Relaxed structures: BaPbNb2O6

The Pb and Ba atoms of BaPbNb2O6 were arranged in different patterns on the sites that they share. All patterns used one cell of 20 atoms with 4 of these sites, and the atoms and the lattice relaxed.

BaPbNb2O6 (I4/mmm), relaxed in r2SCAN (VASP):
{"group": "I4/mmm", "cell": {"a": 5.776, "c": 8.134}, "sites": [["Ba", "2b", 0, 0, 0.5], ["Nb", "4d", 0, 0.5, 0.25], ["O", "4c", 0, 0.5, 0], ["O", "8f", 0.25, 0.25, 0.25], ["Pb", "2a", 0, 0, 0]]}

BaPbNb2O6 (I4/mmm), relaxed in PBEsol (VASP):
{"group": "I4/mmm", "cell": {"a": 5.74, "c": 8.088}, "sites": [["Ba", "2b", 0, 0, 0.5], ["Nb", "4d", 0, 0.5, 0.25], ["O", "4c", 0, 0.5, 0], ["O", "8f", 0.25, 0.25, 0.25], ["Pb", "2a", 0, 0, 0]]}

BaPbNb2O6 (P4/mmm), P4/mmm order with 67% unlike pairs, relaxed in r2SCAN (VASP):
{"group": "P4/mmm", "cell": {"a": 5.777, "c": 4.067}, "sites": [["Ba", "1c", 0.5, 0.5, 0], ["Nb", "2e", 0, 0.5, 0.5], ["O", "2f", 0, 0.5, 0], ["O", "4k", 0.2485, 0.2485, 0.5], ["Pb", "1a", 0, 0, 0]]}

BaPbNb2O6 (P4/mmm), P4/mmm order with 67% unlike pairs, relaxed in PBEsol (VASP):
{"group": "P4/mmm", "cell": {"a": 5.741, "c": 4.043}, "sites": [["Ba", "1c", 0.5, 0.5, 0], ["Nb", "2e", 0, 0.5, 0.5], ["O", "2f", 0, 0.5, 0], ["O", "4k", 0.2489, 0.2489, 0.5], ["Pb", "1a", 0, 0, 0]]}

BaPbNb2O6 (P4/mmm), P4/mmm order with 33% unlike pairs, relaxed in r2SCAN (VASP):
{"group": "P4/mmm", "cell": {"a": 4.085, "c": 8.131}, "sites": [["Ba", "1b", 0, 0, 0.5], ["Nb", "2h", 0.5, 0.5, 0.2481], ["O", "1c", 0.5, 0.5, 0], ["O", "1d", 0.5, 0.5, 0.5], ["O", "4i", 0, 0.5, 0.2472], ["Pb", "1a", 0, 0, 0]]}

BaPbNb2O6 (P4/mmm), P4/mmm order with 33% unlike pairs, relaxed in PBEsol (VASP):
{"group": "P4/mmm", "cell": {"a": 4.059, "c": 8.089}, "sites": [["Ba", "1b", 0, 0, 0.5], ["Nb", "2h", 0.5, 0.5, 0.2488], ["O", "1c", 0.5, 0.5, 0], ["O", "1d", 0.5, 0.5, 0.5], ["O", "4i", 0, 0.5, 0.2484], ["Pb", "1a", 0, 0, 0]]}
